MnNiW2O8 (C2/m)

The starting structure is that of MnMoO4 (C2/m), with the Mn on one of its sites replaced by Ni, and Mo replaced by W.

Method
VASP relaxed the atoms and the lattice in PBE+U, with PBE PAW potentials (O, Mn_pv, Ni_pv, W_sv), a 520 eV cutoff, Gaussian smearing of 0.05 eV, U = 3.9 eV on Mn d, U = 6.2 eV on Ni d, U = 6.2 eV on W d and 3×3×3 k-points along the computed cell's own vectors. r2SCAN was run once at that geometry, with no U, from the same starting spins. The spins are collinear and spin–orbit coupling is left out, so no moment has an orbital part. An atom's moment is the part within a sphere round it, so the atoms' moments needn't add up to the cell's. In a test, such moments on V to Ni lay typically 0.2 to 0.4 μB from measured ordered moments. In a test, a search of spin orders like the one below ended with antiparallel spins for three in four known antiferromagnets, and with parallel ones for seven in eight ferromagnets.

Computing times, on virtual CPUs of a shared Intel Xeon server
Method | k-points | Work | Runs | Total CPU time
PBE+U (VASP) | 3×3×3 | 1 cell of 24 atoms, relaxed | 4 | 85 min
r2SCAN (VASP) | 3×3×3 | 1 cell of 24 atoms, fixed geometry | 1 | 62 min
A total includes any relaxation, mostly from another method's geometry, and further runs for band edges, spin states, other properties or references, whose cells and meshes can differ.

The PBE+U formation energy is against the pure elements, each relaxed by the same method but with no U on Mn, Ni or W. It includes the fitted corrections of Wang et al. (2021) that the Materials Project uses: −0.687 eV for each O, −1.668 eV for each Mn, −2.541 eV for each Ni and −4.438 eV for each W. In a test on known compounds, such values lay typically 0.05 eV per atom from measured enthalpies, and over 0.18 in one case of ten. It doesn't show whether the crystal is stable against other compounds.

Results
Property | Method and value
Net spin moment of the 24-atom cell | PBE+U gives 14.00 μB, r2SCAN gives 14.00 μB
Formation energy | PBE+U gives −1.976 eV/atom
Volume | PBE+U gives 14.46 Å³ per atom

In PBE+U the state given has parallel spins, and a gap at the computed k-points. Its spins started with sizes of 5 μB on Mn, 3 μB on Ni and 0.6 μB on W. The crystal was first relaxed from a start with parallel spins, and two other patterns of signs were then tried at that geometry. The first state is the one given. The nearest other had antiparallel spins that don't cancel, with a net moment of 4.00 μB for this cell, and lay within 1 meV per atom of Mn or Ni of it, above or below. So small a difference leaves the true order open. The relaxation kept the symmetry of the atoms and their starting spins. Any distortions of under 0.02 Å were then averaged out.

Structure
The crystal is monoclinic, C2/m (No. 12), with a = 10.657 Å, b = 9.407 Å, c = 7.267 Å, β = 107.7°. These and the sites are of the conventional cell, and the computed one has 24 atoms.

Element | Site | Position | Spin moment in PBE+U (μB) | Spin moment in r2SCAN (μB)
O | 8j | 0.3655, 0.1585, 0.4674 | 0.02 | 0.05
O | 8j | 0.0402, 0.1550, 0.7970 | 0.02 | 0.05
O | 4i | 0.1388, 0, 0.5324 | 0.04 | 0.07
O | 4i | 0.1906, 0, 0.1451 | 0.01 | 0.02
O | 8j | 0.1399, 0.3540, 0.1092 | 0.00 | 0.02
Mn | 4i | 0.7968, 0, 0.1431 | 4.61 | 4.52
Ni | 4h | 0, 0.1811, 1/2 | 1.82 | 1.72
W | 4g | 0, 0.2445, 0 | 0.12 | 0.11
W | 4i | 0.2685, 0, 0.4050 | 0.08 | 0.08